Relaxed structures: LuScSi2O7

In LuScSi2O7 at 8 GPa, every O atom was replaced by S or Se. Each began in the structure of LuScSi2O7, and the atoms and the lattice relaxed at 8 GPa within its symmetry.

LuScSi2O7 (C2), at 8 GPa, relaxed in TPSS (VASP):
{"group": "C2", "cell": {"a": 6.581, "b": 8.402, "c": 4.626, "beta": 101.03}, "sites": [["Lu", "2a", 0, 0.7059, 0], ["O", "2b", 0, 0.9686, 0.5], ["O", "4c", 0.1103, 0.5043, 0.2731], ["O", "4c", 0.2265, 0.161, 0.2262], ["O", "4c", 0.2424, 0.3433, 0.7765], ["Sc", "2a", 0, 0.31, 0], ["Si", "4c", 0.2268, 0.9992, 0.4184]]}

LuScSi2S7 (C2), at 8 GPa, relaxed in r2SCAN (VASP):
{"group": "C2", "cell": {"a": 8.171, "b": 9.987, "c": 5.518, "beta": 100.45}, "sites": [["Lu", "2a", 0, 0.7378, 0], ["S", "2b", 0, 0.9119, 0.5], ["S", "4c", 0.106, 0.5242, 0.252], ["S", "4c", 0.2178, 0.3219, 0.7382], ["S", "4c", 0.2189, 0.1664, 0.2001], ["Sc", "2a", 0, 0.3232, 0], ["Si", "4c", 0.2254, 0.001, 0.4244]]}

LuScSi2S7 (C2), at 8 GPa, relaxed in PBEsol (GPAW):
{"group": "C2", "cell": {"a": 8.113, "b": 9.789, "c": 5.457, "beta": 99.76}, "sites": [["Lu", "2a", 0, 0.7475, 0], ["S", "2b", 0, 0.9099, 0.5], ["S", "4c", 0.0982, 0.5276, 0.247], ["S", "4c", 0.2133, 0.314, 0.7261], ["S", "4c", 0.2217, 0.1671, 0.1896], ["Sc", "2a", 0, 0.3224, 0], ["Si", "4c", 0.231, 0.0015, 0.4285]]}

LuScSi2Se7 (C2), at 8 GPa, relaxed in r2SCAN (VASP):
{"group": "C2", "cell": {"a": 8.594, "b": 10.423, "c": 5.775, "beta": 100.58}, "sites": [["Lu", "2a", 0, 0.7433, 0], ["Sc", "2a", 0, 0.3259, 0], ["Se", "2b", 0, 0.9049, 0.5], ["Se", "4c", 0.099, 0.5274, 0.2504], ["Se", "4c", 0.2138, 0.3161, 0.7316], ["Se", "4c", 0.2181, 0.1678, 0.1886], ["Si", "4c", 0.2253, 0.0017, 0.4245]]}

LuScSi2Se7 (C2), at 8 GPa, relaxed in PBEsol (GPAW):
{"group": "C2", "cell": {"a": 8.526, "b": 10.191, "c": 5.707, "beta": 99.87}, "sites": [["Lu", "2a", 0, 0.7545, 0], ["Sc", "2a", 0, 0.326, 0], ["Se", "2b", 0, 0.9019, 0.5], ["Se", "4c", 0.0887, 0.5318, 0.2476], ["Se", "4c", 0.2086, 0.3076, 0.7172], ["Se", "4c", 0.22, 0.167, 0.174], ["Si", "4c", 0.2306, 0.0023, 0.4295]]}

LuScSi2Se7 (C2), at 8 GPa, relaxed in TPSS (VASP):
{"group": "C2", "cell": {"a": 8.547, "b": 10.264, "c": 5.74, "beta": 100.12}, "sites": [["Lu", "2a", 0, 0.7536, 0], ["Sc", "2a", 0, 0.3268, 0], ["Se", "2b", 0, 0.9019, 0.5], ["Se", "4c", 0.092, 0.5321, 0.2491], ["Se", "4c", 0.2083, 0.3098, 0.7173], ["Se", "4c", 0.2184, 0.165, 0.1758], ["Si", "4c", 0.2293, 0.0019, 0.4288]]}
